Relaxed structures: USbTe

One point defect at a time was put into USbTe: Te vacancy; H interstitial. The perfect cell has 24 atoms. In each cell the atoms and the lattice relaxed.

A neutral H interstitial in USbTe (P4/nmm), 24-atom cell, spin-polarized, relaxed in PBEsol:
25
Lattice="0 8.6577 0 -8.3741 0 0 4.187 4.3288 8.8053" pbc="T T T"
U -6.364 4.319 2.326
U -2.177 4.35 2.305
U -2.177 8.637 2.305
U -6.364 8.667 2.326
Te -4.243 2.164 3.107
Te -0.111 2.164 3.107
Te -4.286 6.493 3.109
Te -0.068 6.493 3.109
Te 2.01 4.268 5.508
Te -2.177 4.51 5.483
Te -2.177 8.476 5.483
Te 2.01 8.718 5.508
H -2.177 10.822 5.626
U -4.337 6.493 6.307
U -0.017 6.493 6.307
U -4.132 10.822 6.261
U -0.222 10.822 6.261
Sb -0.086 4.325 8.696
Sb 4.106 4.325 8.696
Sb -2.177 6.493 8.721
Sb 2.01 6.493 8.74
Sb -0.086 8.662 8.696
Sb 4.106 8.662 8.696
Sb -2.177 10.822 8.74
Sb 2.01 10.822 8.677
